Monoclinic HfAu4Ag from first principles

HfAu4Ag was built from HfAu4Zn (C2/m) by replacing Zn by Ag.

We optimised the atoms and lattice with plane-wave PBEsol in our DFT code, keeping the symmetry. For comparison we relaxed it with the hybrid HSE06 (our DFT code), r2SCAN (our DFT code) and the hybrid HISS (our DFT code).

Computing times, on virtual CPUs of a shared AMD EPYC server
Method | k-points | One run
PBEsol (our DFT code) | 12×12×6 | 98 s on 1 CPU
r2SCAN (our DFT code) | 12×12×6 | 2 min on 1 CPU
HISS (our DFT code) | 10×10×5 | 72 s on 8 CPUs
HSE06 (our DFT code) | 10×10×5 | 77 s on 8 CPUs
One run is the wall time to compute the 6-atom cell from scratch, at fixed geometry with those k-points, plus any analysis of its bands, orbitals and charges, which differs between methods.

PBEsol: This metal's shear constants change too much with the k-mesh or smearing to give. HSE06 tends to make a metal's bands too wide and its moments too large, so a GGA is often nearer to measurement. HISS tends to make a metal's bands too wide and its moments too large, so a GGA is often nearer to measurement. HISS is a doubly range-separated hybrid on PBE, with exact exchange only at middle range. The density of states is a broadened average over interpolated bands, and can be 20% or more from the value at the Fermi level itself.

data_HfAu4Ag
_symmetry_space_group_name_H-M 'C2/m'
_symmetry_Int_Tables_number 12
_cell_length_a 9.256
_cell_length_b 3.755
_cell_length_c 6.421
_cell_angle_alpha 90
_cell_angle_beta 109.34
_cell_angle_gamma 90
loop_
_atom_site_label
_atom_site_fract_x
_atom_site_fract_y
_atom_site_fract_z
Ag1 0 0 0.5
Hf1 0 0 0
Au1 0.3325 0 0.1658
Au2 0.6605 0 0.3293

Property | PBEsol | HSE06 | r2SCAN | HISS
Formation energy (eV/atom) | −0.311 | −0.287 | −0.315 | n/a
Volume per atom (Å³) | 17.55 | 18.19 | 18.21 | 18.12
Bulk modulus (GPa) | 154 | n/a | 134 | n/a
Density of states at E_F (states/eV per atom) | 0.43 | 0.36 | 0.41 | 0.35
Highest phonon at Γ (cm⁻¹) | 156 | n/a | 151 | n/a

It has no band gap in PBEsol. It has none in HISS or HSE06 either. GAM in the program VASP disagrees on the formation energy, giving −0.114 eV/atom. The machine-learned potential MACE-MPA-0 has no result, as it relaxes the crystal to another structure.

At 0 K, PBEsol finds no imaginary vibration at the zone centre.